Pb3Hg5S6Se2 (P3m1)

Pb3Hg5S6Se2 was modelled from Cd3Zn5S6Se2 (P3m1; itself made from ZnS by substitution) by replacing Zn by Hg, then replacing Cd by Pb.

Method
The geometry is from r2SCAN (our DFT code, 500 eV cutoff) under symmetry constraints. Single-point runs followed with the hybrid HSE06 (VASP).

Computing times, on virtual CPUs of a shared AMD EPYC server
Method | k-points | One run
r2SCAN (our DFT code) | 8×8×1 | 98 s on 1 CPU
r2SCAN+rVV10+SOC (our DFT code) | 8×8×1 | 82 s on 4 CPUs
HISS (our DFT code) | 8×8×1 | 98 s on 8 CPUs
HSE06 (VASP) | 8×8×1 | not given
One run is the wall time to compute the 16-atom cell from scratch, at fixed geometry with those k-points, plus any analysis of its bands, orbitals and charges, which differs between methods. HSE06 (VASP) takes its exact exchange from every second k-point along each axis.

An atom moved by 1.0 Å as the cell relaxed, so its bonds may not be those that it was built with. A machine-learned potential finds that this structure, once disturbed, distorts and gains at least 36 meV per atom. Spin-orbit coupling is left out of the properties listed below, though the crystal holds Hg and Pb. The formation energy's elemental references include the S8 molecule.

Structure
The crystal is trigonal (P3m1). Its primitive cell in fractional coordinates:
a, b, c = 4.25, 4.25, 30.682 Å; α, β, γ = 90°, 90°, 120°
S 0 0 0.5803
S 0.6667 0.3333 0.9884
S 0.6667 0.3333 0.3274
S 0.3333 0.6667 0.878
S 0.3333 0.6667 0.437
S 0 0 0.0979
Hg 0.3333 0.6667 0.1209
Hg 0 0 0.0111
Hg 0.6667 0.3333 0.9019
Hg 0.6667 0.3333 0.2409
Hg 0.3333 0.6667 0.3494
Se 0.3333 0.6667 0.211
Se 0.6667 0.3333 0.727
Pb 0.3333 0.6667 0.7763
Pb 0 0 0.4794
Pb 0.6667 0.3333 0.6237

Stability
At 0 K, r2SCAN finds a vibration that is very soft or unstable.

Properties
Property | r2SCAN | HSE06
Band gap (eV) | 0.13 | 0.50
Formation energy (eV/atom) | −0.309 | n/a
Volume per atom (Å³) | 30.00 | n/a

The r2SCAN gap is so narrow that the bands may be crossed or inverted. SG4 in the program VASP disagrees on the formation energy, giving −0.173 eV/atom. The hybrid HISS in our DFT code disagrees on the band gap, giving 0.77 eV.